C16H22Br6F2As2Sn (P-1)

This crystal was built from C16H22Br6F2N2Sn (P-1) by replacing N by As.

How was it computed?
The geometry is from rVV10 (our DFT code, 420 eV cutoff) under symmetry constraints. Values from the hybrid HSE06+D3(BJ) (our DFT code) follow a separate relaxation.

Computing times, on virtual CPUs of a shared Intel Xeon server
Method | k-points | One run
rVV10 (our DFT code) | 4×3×2 | 2.3 min on 2 CPUs
r2SCAN+D3(BJ) (our DFT code) | 4×3×2 | 1.7 min on 2 CPUs
DD-RSH-CAM (our DFT code) | 2×2×1 | 1.8 min on 2 CPUs
HSE06+D3(BJ) (our DFT code) | 3×2×2 | 3.2 min on 2 CPUs
One run is the wall time to compute the 49-atom cell from scratch, at fixed geometry with those k-points, plus any analysis of its bands, orbitals and charges, which differs between methods. One run of DD-RSH-CAM (our DFT code) leaves out the run for its permittivity. Semilocal runs correct the energies, forces and stresses of HSE06+D3(BJ) (our DFT code) for a coarse k-mesh, and a single run's time leaves them out.

An atom moved by 0.9 Å as the cell relaxed, so its bonds may not be those that it was built with. The formation energy's elemental references include the Br2 molecule and diamond-cubic C. HSE06+D3(BJ) (our DFT code): In tests on layered crystals, this functional made a layer's own lattice about 1% too small, and put the layers about 3% too close. The HSE06+D3(BJ) k-mesh is coarse, which can put its gap about 0.05 eV off.

What does the calculation predict?
Band gap (eV): rVV10 gives 1.57, HSE06+D3(BJ) gives 3.06
Formation energy (eV/atom): rVV10 gives −0.300, HSE06+D3(BJ) gives −0.279
Volume per atom (Å³): rVV10 gives 13.53, HSE06+D3(BJ) gives 13.51
Bulk modulus (GPa): rVV10 gives 11, HSE06+D3(BJ) gives 9

In rVV10 the gap is direct; the valence edge is mainly Br p and C p; the conduction edge is mainly Br p and Sn s. Local-orbital LDA in the program SIESTA disagrees on the volume per atom, giving 12.30 Å³. BEEF-vdW in the program VASP has no result, as its relaxation didn't settle in 14 steps. Local-orbital optB88-vdW in the program CP2K has no result, as its relaxation didn't settle in 14 steps.

What is known of its stability?
At 0 K, rVV10 finds no imaginary vibration at the zone centre, though r2SCAN+D3(BJ) in our DFT code finds almost no stiffness against one strain.

Where are the atoms?
The crystal is triclinic (P-1). Its primitive cell in extended XYZ format, in Å:
49
Lattice="7.6889 -0.2192 -0.0873 -3.55 8.2262 0.2514 -0.912 -0.5235 10.6054" pbc="T T T"
H 5.009 1.566 3.616
H -1.782 5.918 7.153
H 2.869 0.957 4.695
H 0.358 6.526 6.075
H 1.206 2.188 10.572
H 2.021 5.295 0.198
H 1.935 0.999 1.663
H 1.292 6.484 9.106
H 3.267 -0.176 1.878
H -0.04 7.66 8.891
H 4.989 3.006 8.645
H -1.763 4.477 2.124
H 3.397 4.047 2.677
H -0.17 3.437 8.092
H 3.667 3.99 4.447
H -0.44 3.494 6.322
H 2.025 3.69 3.79
H 1.202 3.794 6.98
H 2.547 3.44 8.88
H 0.68 4.043 1.889
H 5.697 0.587 1.175
H -2.47 6.897 9.594
C 3.807 1.581 0.7
C -0.58 5.902 10.069
C 2.277 2.005 10.475
C 0.95 5.478 0.294
C 3.019 0.886 1.774
C 0.207 6.597 8.996
C 4.393 2.461 9.373
C -1.166 5.023 1.397
C 3.095 3.566 3.614
C 0.132 3.917 7.155
C 4.983 1.504 10.195
C -1.756 5.98 0.574
C 3.025 2.698 9.517
C 0.202 4.786 1.252
C 5.184 1.319 0.55
C -1.957 6.165 10.219
As 3.504 1.67 3.521
As -0.277 5.814 7.248
F -1.364 1.478 10.15
F 4.591 6.005 0.619
Br -2.176 6.628 4.173
Br 5.403 0.855 6.597
Br 1.461 0.706 6.916
Br 1.766 6.777 3.854
Br -0.157 1.883 3.659
Br 3.384 5.601 7.111
Sn -0.456 -0.262 5.303